Crystal record: ScAgZrSe4 (Imma)

The starting structure is a calculated one from the Alexandria database (agm005062797).

The geometry is from r2SCAN (VASP, 450 eV cutoff) under symmetry constraints. Single-point runs followed with the hybrid HSE06 (VASP). Values from PBEsol (GPAW) and the machine-learned potential PET-OMat-S follow a separate relaxation.

Computing times, on virtual CPUs of a shared Intel Xeon server
Method | k-points | One run
r2SCAN (VASP) | 4×4×4 | not given
r2SCAN (GPAW) | 4×4×4 | 69 min on 8 CPUs
PBEsol (GPAW) | 4×4×4 | 8.1 min on 6 CPUs
LAK (VASP) | 4×4×4 | not given
SCAN+rVV10 (VASP) | 4×4×4 | not given
PBE0 (VASP) | 2×2×2 | not given
HSE06 (VASP) | 2×2×2 | not given
PET-OMat-S | n/a | under 1 s on 1 CPU
One run is the wall time to compute the 14-atom cell from scratch, at fixed geometry with those k-points, plus any analysis of its bands, orbitals and charges, which differs between methods. Semilocal runs correct the energies, forces and stresses of HSE06 (VASP) for a coarse k-mesh, and a single run's time leaves them out.

The HSE06 k-mesh is coarse, which can put its gap about 0.1 eV off.

Band gap (eV): r2SCAN gives 0.51, HSE06 gives 0.97, PBEsol gives 0.00
Formation energy (eV/atom): r2SCAN gives −1.422, PBEsol gives −1.198, PET-OMat-S gives −1.210
Volume per atom (Å³): r2SCAN gives 25.31, PBEsol gives 24.36, PET-OMat-S gives 25.68
Bulk modulus (GPa): PET-OMat-S gives 59
Harmonic-mean electron mass (m_e): r2SCAN gives 0.273, HSE06 gives 0.319
Harmonic-mean hole mass (m_e): r2SCAN gives 0.31, HSE06 gives 0.33

In r2SCAN the gap is direct; the valence edge is mainly Se p and Ag d; the conduction edge is mainly Zr d. PBE0 typically makes a semiconductor's gap 0.5 eV too wide. The hybrid PBE0 in the program VASP disagrees on the band gap, giving 1.64 eV.

At 0 K, PET-OMat-S finds no imaginary vibration at the zone centre.

Orthorhombic, Imma (No. 74), with a = 7.923 Å, b = 7.962 Å, c = 11.236 Å
Sc 4a (0, 0, 0)
Se 8h (0, 0.017, 0.2434), 8i (0.232, 1/4, 0.0112)
Zr 4c (1/4, 1/4, 1/4)
Ag 4e (0, 1/4, 0.6207)

Zr has 6 Se at 2.69 to 2.71 Å; Sc has 6 Se at 2.71 to 2.74 Å; Ag has 4 Se at 2.59 to 2.62 Å.